Zr2WSi2 (P4/mbm)

The starting structure is a calculated one from the Alexandria database (agm003019310).

Structure relaxed by r2SCAN in our DFT code. Relaxed separately: PBEsol (our DFT code) and the machine-learned potential PET-OMat-S.

Computing times, on virtual CPUs of a shared AMD EPYC server
Method | k-points | One run
r2SCAN (our DFT code) | 5×5×9 | 38 s on 1 CPU
PBEsol (our DFT code) | 5×5×9 | 17 s on 1 CPU
r2SCAN+SOC (VASP) | 5×5×9 | not given
mBEEF (VASP) | 5×5×9 | not given
HSE06 (our DFT code) | 5×5×9 | 66 s on 6 CPUs
HSE12 (our DFT code) | 5×5×9 | 77 s on 6 CPUs
PET-OMat-S | n/a | under 1 s on 1 CPU
One run is the wall time to compute the 10-atom cell from scratch, at fixed geometry with those k-points, plus any analysis of its bands, orbitals and charges, which differs between methods.

The resistivity is only the part that phonons cause in a perfect, ordered crystal, by the Boltzmann equation with harmonic phonons and no thermal expansion. In tests, half of 74 compounds measured 1.1 to 2 times r2SCAN's value, or 1.2 to 2.1 times PBEsol's, in part from their defects. A quarter measured more, carbides often several times as much, and a few about a third less than was computed. Spin-orbit coupling is left out, and can matter with W: in tests with Ta, W, Re, Ir and Pt, leaving it out put the resistivity 4 to 36% low. The mean over directions is the inverse of the mean conductivity, and is near a polycrystal's value.

Formation energy (eV/atom): r2SCAN gives −0.779, PBEsol gives −0.808, PET-OMat-S gives −0.741
Volume per atom (Å³): r2SCAN gives 17.03, PBEsol gives 16.68, PET-OMat-S gives 17.11
Resistivity from phonons at 300 K (mean over directions), in μΩ cm: r2SCAN gives 46.0, PBEsol gives 35.7
Bulk modulus (GPa): PBEsol gives 184, PET-OMat-S gives 164

It has no band gap in r2SCAN, and the states at the Fermi level are mainly Zr d and W d. It has none in HSE06 or HSE12 either.

At 0 K, r2SCAN finds no imaginary vibration in a supercell of 160 atoms.

The crystal is tetragonal (P4/mbm). Its primitive cell in extended XYZ format, in Å:
10
Lattice="6.6987 0 0 0 6.6987 0 0 0 3.7945" pbc="T T T"
Si 2.492 5.841 1.897
Si 4.207 0.858 1.897
Si 0.858 2.492 1.897
Si 5.841 4.207 1.897
Zr 1.171 4.52 0
Zr 5.528 2.179 0
Zr 2.179 1.171 0
Zr 4.52 5.528 0
W 0 0 1.897
W 3.349 3.349 1.897